Relaxed structures: RuNbO4

Shear strain was applied to RuNbO4 between [100] and [010]. The strain is the decrease of the right angle between them, in hundredths of a radian. Indices refer to the conventional cell of the ordered crystal (Cmmm). On the tetragonal axes of the simpler crystal in which Ru and Nb aren't told apart, [010] is of the type <110> and [100] is of the type <110>. Only the atoms relaxed in the strained cells.

RuNbO4 (Cmmm), +0.75% shear strain between [100] and [010], spin-polarized, relaxed in PBE (VASP):
{"group": "P2/m", "cell": {"a": 4.732, "b": 3.047, "c": 4.767, "beta": 90.33}, "sites": [["Nb", "1g", 0.5, 0, 0.5], ["O", "2m", 0.2017, 0, 0.1993], ["O", "2n", 0.3024, 0.5, 0.6948], ["Ru", "1b", 0, 0.5, 0]]}

RuNbO4 (Cmmm), +1.5% shear strain between [100] and [010], spin-polarized, relaxed in PBE (VASP):
{"group": "P2/m", "cell": {"a": 4.714, "b": 3.047, "c": 4.785, "beta": 90.33}, "sites": [["Nb", "1g", 0.5, 0, 0.5], ["O", "2m", 0.2029, 0, 0.1982], ["O", "2n", 0.3009, 0.5, 0.6934], ["Ru", "1b", 0, 0.5, 0]]}

RuNbO4 (Cmmm), +2.25% shear strain between [100] and [010], spin-polarized, relaxed in PBE (VASP):
{"group": "P2/m", "cell": {"a": 4.696, "b": 3.047, "c": 4.803, "beta": 90.33}, "sites": [["Nb", "1g", 0.5, 0, 0.5], ["O", "2m", 0.2041, 0, 0.1972], ["O", "2n", 0.2995, 0.5, 0.6921], ["Ru", "1b", 0, 0.5, 0]]}
